Computed properties of SrSnMoO6 (P312)

This crystal was built from CaSnMoO6 (P312; itself made from PbAs2O6 by substitution) by replacing Ca by Sr.

VASP relaxed the cell in PBEsol, with PBE PAW potentials (O, Sr_sv, Mo_sv, Sn_d), a 520 eV cutoff, Gaussian smearing of 0.02 eV. That geometry also served for the hybrid HSE06@PBE (GPAW). A copy was also relaxed with the machine-learned potential SevenNet-0 and r2SCAN (VASP).

Computing times, on virtual CPUs of a shared server
Method | k-points | One run
PBEsol (VASP) | 6×6×5 | not given
r2SCAN (VASP) | 6×6×5 | not given
HSE06@PBE (GPAW) | 3×3×3 | 2.6 min on 2 CPUs
SevenNet-0 | n/a | under 1 s on 1 CPU
One run is the wall time to compute the 9-atom cell from scratch, at fixed geometry with those k-points, plus any analysis of its bands, orbitals and charges, which differs between methods.

data_SrSnMoO6
_symmetry_space_group_name_H-M 'P312'
_symmetry_Int_Tables_number 149
_cell_length_a 5.337
_cell_length_b 5.337
_cell_length_c 5.252
_cell_angle_alpha 90
_cell_angle_beta 90
_cell_angle_gamma 120
loop_
_atom_site_label
_atom_site_fract_x
_atom_site_fract_y
_atom_site_fract_z
O1 0.3531 0.0582 0.2907
Sr1 0.3333 0.6667 0
Mo1 0.6667 0.3333 0.5
Sn1 0 0 0.5

Sr has 6 O at 2.55 Å; Sn has 6 O at 2.07 Å; Mo has 6 O at 1.93 Å.

Band gap (eV): PBEsol gives 1.99, HSE06@PBE gives 3.80, r2SCAN gives 2.38
Formation energy (eV/atom): PBEsol gives −2.202, r2SCAN gives −2.350
Volume per atom (Å³): PBEsol gives 14.40, SevenNet-0 gives 15.02, r2SCAN gives 14.48
Mean static permittivity: PBEsol gives 20.8
Bulk modulus (GPa): SevenNet-0 gives 79
Harmonic-mean electron mass (m_e): r2SCAN gives 0.850
Mean electronic permittivity: PBEsol gives 4.60
Highest TO phonon at Γ (cm⁻¹): PBEsol gives 732, SevenNet-0 gives 706

In PBEsol the gap is indirect; the valence edge is mainly O p; the conduction edge is mainly Mo d.

At 0 K, PBEsol finds no imaginary vibration at the zone centre.